Relaxed structures: GeSiCSn

In GeSiCSn, every Ge atom was replaced by Nb or Pb. Each began in the structure of GeSiCSn, and the atoms and the lattice relaxed within its symmetry.

GeSiCSn (R3m), unstable to distortion according to a learned potential, relaxed in r2SCAN+rVV10 (VASP):
{"group": "R3m", "cell": {"a": 3.332, "c": 45.206}, "sites": [["C", "3a", 0, 0, 0.0798], ["C", "3a", 0, 0, 0.545], ["Ge", "3a", 0, 0, 0.2929], ["Ge", "3a", 0, 0, 0.8101], ["Si", "3a", 0, 0, 0.5054], ["Si", "3a", 0, 0, 0.7564], ["Sn", "3a", 0, 0, 0.0274], ["Sn", "3a", 0, 0, 0.2329]]}

GeSiCSn (R3m), unstable to distortion according to a learned potential, relaxed in LDA (SIESTA):
{"group": "R3m", "cell": {"a": 3.306, "c": 44.922}, "sites": [["C", "3a", 0, 0, 0.0791], ["C", "3a", 0, 0, 0.5458], ["Ge", "3a", 0, 0, 0.2943], ["Ge", "3a", 0, 0, 0.8095], ["Si", "3a", 0, 0, 0.506], ["Si", "3a", 0, 0, 0.7552], ["Sn", "3a", 0, 0, 0.026], ["Sn", "3a", 0, 0, 0.234]]}

NbSiCSn (R3m), unstable to distortion according to a learned potential, relaxed in r2SCAN+rVV10 (VASP):
{"group": "R3m", "cell": {"a": 3.151, "c": 46.536}, "sites": [["C", "3a", 0, 0, 0.0675], ["C", "3a", 0, 0, 0.5517], ["Nb", "3a", 0, 0, 0.3027], ["Nb", "3a", 0, 0, 0.805], ["Si", "3a", 0, 0, 0.5138], ["Si", "3a", 0, 0, 0.7473], ["Sn", "3a", 0, 0, 0.0196], ["Sn", "3a", 0, 0, 0.2425]]}

NbSiCSn (R3m), unstable to distortion according to a learned potential, relaxed in rev-vdW-DF2 (VASP):
{"group": "R3m", "cell": {"a": 3.154, "c": 46.75}, "sites": [["C", "3a", 0, 0, 0.4486], ["C", "3a", 0, 0, 0.9321], ["Nb", "3a", 0, 0, 0.1951], ["Nb", "3a", 0, 0, 0.6974], ["Si", "3a", 0, 0, 0.2525], ["Si", "3a", 0, 0, 0.4866], ["Sn", "3a", 0, 0, 0.7574], ["Sn", "3a", 0, 0, 0.9803]]}

NbSiCSn (R3m), unstable to distortion according to a learned potential, relaxed in LDA (SIESTA):
{"group": "R3m", "cell": {"a": 3.122, "c": 46.29}, "sites": [["C", "3a", 0, 0, 0.0677], ["C", "3a", 0, 0, 0.5515], ["Nb", "3a", 0, 0, 0.3028], ["Nb", "3a", 0, 0, 0.8048], ["Si", "3a", 0, 0, 0.5131], ["Si", "3a", 0, 0, 0.7475], ["Sn", "3a", 0, 0, 0.0197], ["Sn", "3a", 0, 0, 0.2429]]}

PbSiCSn (R3m), unstable to distortion according to a learned potential, relaxed in r2SCAN+rVV10 (VASP):
{"group": "R3m", "cell": {"a": 3.288, "c": 53.225}, "sites": [["C", "3a", 0, 0, 0.4453], ["C", "3a", 0, 0, 0.9309], ["Pb", "3a", 0, 0, 0.2016], ["Pb", "3a", 0, 0, 0.7037], ["Si", "3a", 0, 0, 0.2549], ["Si", "3a", 0, 0, 0.4789], ["Sn", "3a", 0, 0, 0.7606], ["Sn", "3a", 0, 0, 0.9741]]}

PbSiCSn (R3m), unstable to distortion according to a learned potential, relaxed in LDA (SIESTA):
{"group": "R3m", "cell": {"a": 3.272, "c": 51.98}, "sites": [["C", "3a", 0, 0, 0.446], ["C", "3a", 0, 0, 0.9301], ["Pb", "3a", 0, 0, 0.2], ["Pb", "3a", 0, 0, 0.703], ["Si", "3a", 0, 0, 0.2545], ["Si", "3a", 0, 0, 0.4808], ["Sn", "3a", 0, 0, 0.7609], ["Sn", "3a", 0, 0, 0.9747]]}

PbSiCSn (R3m), held on the lattice of GeSiCSn, relaxed in r2SCAN+rVV10 (VASP):
{"group": "R3m", "cell": {"a": 3.332, "c": 45.208}, "sites": [["C", "3a", 0, 0, 0.4495], ["C", "3a", 0, 0, 0.9242], ["Pb", "3a", 0, 0, 0.1944], ["Pb", "3a", 0, 0, 0.7008], ["Si", "3a", 0, 0, 0.2539], ["Si", "3a", 0, 0, 0.4882], ["Sn", "3a", 0, 0, 0.763], ["Sn", "3a", 0, 0, 0.9761]]}

PbSiCSn (R3m), held on the lattice of GeSiCSn, relaxed in LDA (SIESTA):
{"group": "R3m", "cell": {"a": 3.307, "c": 44.921}, "sites": [["C", "3a", 0, 0, 0.4481], ["C", "3a", 0, 0, 0.9245], ["Pb", "3a", 0, 0, 0.1959], ["Pb", "3a", 0, 0, 0.7], ["Si", "3a", 0, 0, 0.2556], ["Si", "3a", 0, 0, 0.4871], ["Sn", "3a", 0, 0, 0.7619], ["Sn", "3a", 0, 0, 0.9769]]}
